Relaxed structures: Al4Hf2C5

One point defect at a time was put into Al4Hf2C5: C vacancy (next to 3 Al and 3 Hf); C vacancy (next to 6 Hf); O interstitial. The perfect cell has 33 atoms. Its lattice was held, and the atoms relaxed.

A neutral C vacancy (next to 3 Al and 3 Hf) in Al4Hf2C5 (R-3m), 33-atom cell, relaxed in PBE (VASP):
32
Lattice="-4.9954 2.8841 0 4.9954 2.8841 0 -1.6651 -0.9614 -13.6571" pbc="T T T"
Hf -1.665 0.961 -12.289
Hf 1.665 0.961 -12.348
Hf 0 3.845 -12.289
C -0.001 0 -10.927
C -1.664 2.883 -10.927
C 1.665 2.886 -10.927
Al -3.33 1.93 -10.036
Al 0.006 1.919 -10.036
Al 3.324 1.919 -10.037
C -3.33 1.923 -8.085
C 0 1.922 -8.085
C 3.33 1.922 -8.087
Al -0.006 -0.003 -7.799
Al -1.665 2.89 -7.799
Al 1.67 2.882 -7.799
Al -3.33 1.923 -5.949
Al 0 1.922 -5.949
Al 3.33 1.923 -5.903
C 0.001 0.001 -5.567
C -1.665 2.882 -5.567
C 1.664 2.885 -5.567
Al 0.133 0.077 -3.66
Al -1.665 2.73 -3.66
Al 1.532 2.961 -3.66
C -3.33 1.923 -2.701
C 0 1.923 -2.701
Hf 1.591 0.919 -1.256
Hf -1.665 1.047 -1.256
Hf 0.074 3.803 -1.256
C 0.002 0.001 -0.007
C -1.665 2.882 -0.007
C 1.663 2.885 -0.007

A neutral C vacancy (next to 6 Hf) in Al4Hf2C5 (R-3m), 33-atom cell, relaxed in PBE (VASP):
{"group": "C2/m", "cell": {"a": 5.768, "b": 9.991, "c": 13.792, "beta": 98.01}, "sites": [["Al", "4i", 0.088, 0, 0.2641], ["Al", "4i", 0.1886, 0, 0.5681], ["Al", "8j", 0.0891, 0.3334, 0.2669], ["Al", "8j", 0.1897, 0.3337, 0.5681], ["C", "4g", 0, 0.3334, 0], ["C", "4i", 0.1354, 0, 0.4066], ["C", "4i", 0.2329, 0.5, 0.197], ["C", "8j", 0.1361, 0.3334, 0.4081], ["C", "8j", 0.2321, 0.1664, 0.1971], ["Hf", "4i", 0.114, 0.5, 0.8998], ["Hf", "8j", 0.1429, 0.1763, 0.8998]]}

A neutral O interstitial in Al4Hf2C5 (R-3m), 33-atom cell, relaxed in PBE (VASP):
34
Lattice="-4.9954 2.8841 0 4.9954 2.8841 0 -1.6651 -0.9614 -13.6571" pbc="T T T"
Hf -1.642 0.857 -12.377
Hf -3.277 3.758 -12.358
Hf 0.052 3.793 -12.378
C -1.494 2.729 -11.178
C -5.076 2.792 -10.954
C 1.656 2.915 -10.954
O -2.462 3.287 -10.26
Al 0.067 1.828 -10.086
Al -3.619 1.814 -9.915
Al 3.232 2.142 -9.915
C -0.07 1.907 -8.137
C -3.413 1.878 -8
C 3.279 1.931 -8
Al -0.057 0.005 -7.668
Al 1.584 2.846 -7.668
Al -1.731 2.865 -7.74
Al -3.383 1.889 -5.863
Al 3.285 1.9 -5.864
Al -0.062 1.903 -5.808
C -1.72 2.859 -5.555
C -0.046 -0.017 -5.538
C 1.61 2.847 -5.538
Al -5.008 2.838 -3.605
Al -1.691 2.84 -3.613
Al 1.655 2.833 -3.606
C -3.338 1.868 -2.721
C -0.008 1.874 -2.721
C -1.669 4.753 -2.718
Hf 0.001 3.787 -1.362
Hf -1.662 0.904 -1.343
Hf -3.328 3.787 -1.341
C -1.658 2.838 -0.046
C 1.691 2.813 -0.018
C -0.005 5.7 -0.047
